Crystal record: K2AcLaSe4 (P2/m)

K2AcLaSe4 was built from K2AcLaS4 (P2/m) by replacing S by Se.

Our DFT code relaxed the cell in r2SCAN, with our DFT code's soft PAW datasets, plane waves to 590 eV, Gaussian smearing of 0.02 eV. That geometry also served for the hybrid HSE06 (VASP). A copy was also relaxed with PBEsol (our DFT code) and the machine-learned potential MACE-MPA-0.

Computing times, on virtual CPUs of a shared AMD EPYC server
Method | k-points | One run
r2SCAN (our DFT code) | 4×6×3 | 87 s on 1 CPU
PBEsol (our DFT code) | 4×6×3 | 75 s on 1 CPU
DD-r2SCANH (our DFT code) | 2×3×2 | 50 s on 2 CPUs
HSE06 (VASP) | 2×4×2 | not given
MACE-MPA-0 | n/a | under 1 s on 1 CPU
One run is the wall time to compute the 8-atom cell from scratch, at fixed geometry with those k-points, plus any analysis of its bands, orbitals and charges, which differs between methods. One run of DD-r2SCANH (our DFT code) leaves out the run for its permittivity. Semilocal runs correct the energies, forces and stresses of HSE06 (VASP) for a coarse k-mesh, and a single run's time leaves them out.

Spin-orbit coupling is left out of the properties listed below, though the crystal holds Ac. The HSE06 k-mesh is coarse, which can put its gap about 0.05 eV off.

data_K2AcLaSe4
_symmetry_space_group_name_H-M 'P2/m'
_symmetry_Int_Tables_number 10
_cell_length_a 7.809
_cell_length_b 4.508
_cell_length_c 8.062
_cell_angle_alpha 90
_cell_angle_beta 108.83
_cell_angle_gamma 90
loop_
_atom_site_label
_atom_site_fract_x
_atom_site_fract_y
_atom_site_fract_z
Se1 0.2319 0 0.7148
Se2 0.2538 0.5 0.2813
K1 0 0 0
K2 0.5 0.5 0
La1 0 0.5 0.5
Ac1 0.5 0 0.5

K has 6 Se at 3.35 to 3.41 Å; La has 6 Se at 3.05 to 3.06 Å; Ac has 6 Se at 3.11 to 3.12 Å.

Property | r2SCAN | HSE06 | PBEsol | MACE-MPA-0
Band gap (eV) | 2.75 | 3.18 | 2.25 | n/a
Formation energy (eV/atom) | −2.104 | n/a | −1.785 | −1.830
Volume per atom (Å³) | 33.58 | n/a | 32.41 | 34.16
Mean static permittivity | 11.6 | n/a | 12.4 | n/a
Bulk modulus (GPa) | n/a | n/a | 33 | 30
Harmonic-mean hole mass (m_e) | 0.67 | 0.61 | 0.59 | n/a

In r2SCAN the gap is nearly direct; the valence edge is mainly Se p; the conduction edge is mainly La d and Ac d.

At 0 K, r2SCAN finds no imaginary vibration at the zone centre.